Ni4N (R-3m)

This crystal was built from Fe4N (P-43m) by replacing Fe by Ni, then relaxing it anew from a structure of space group R-3m.

How was it computed?
Structure relaxed by PBE in the program VASP. Relaxed separately: the machine-learned potential SevenNet-0.

Computing times, on virtual CPUs of a shared server
Method | k-points | One run
PBE (VASP) | 15×15×15 | 3.2 min on 6 CPUs
SevenNet-0 | n/a | under 1 s on 1 CPU
One run is the wall time to compute the 5-atom cell from scratch, at fixed geometry with those k-points, plus any analysis of its bands, orbitals and charges, which differs between methods.

The density of states is a broadened average over interpolated bands, and can be 20% or more from the value at the Fermi level itself. The spins were started parallel, and another order may lie lower.

What does the calculation predict?
Property | Method and value
Formation energy (eV/atom) | PBE gives 0.292, SevenNet-0 gives 0.202
Spin moment per atom (μB) | PBE gives 0.29
Volume per atom (Å³) | PBE gives 10.15, SevenNet-0 gives 9.86
Bulk modulus (GPa) | SevenNet-0 gives 277
Density of states at E_F (states/eV per atom) | PBE gives 1.36

It has no band gap in PBE, and the states at the Fermi level are mainly Ni d.

What has been measured?
A sample of this composition has been made, with a cell that fits Pm-3m (quoted by Terao, 1960).

What is known of its stability?
At 0 K, SevenNet-0 finds it unstable, with imaginary vibration in a supercell of 80 atoms (down to 43i cm⁻¹). In PBE another structure, of space group Pm-3m, lies 202 meV/atom lower.

Where are the atoms?
The crystal is trigonal (R-3m). Its primitive cell in extended XYZ format, in Å:
5
Lattice="1.3081 2.2657 0 -1.3081 2.2657 0 0 -1.5105 8.5583" pbc="T T T"
N 0 0 0
Ni 0 0 3.308
Ni 0 3.021 5.25
Ni 0 1.51 7.328
Ni 0 1.51 1.23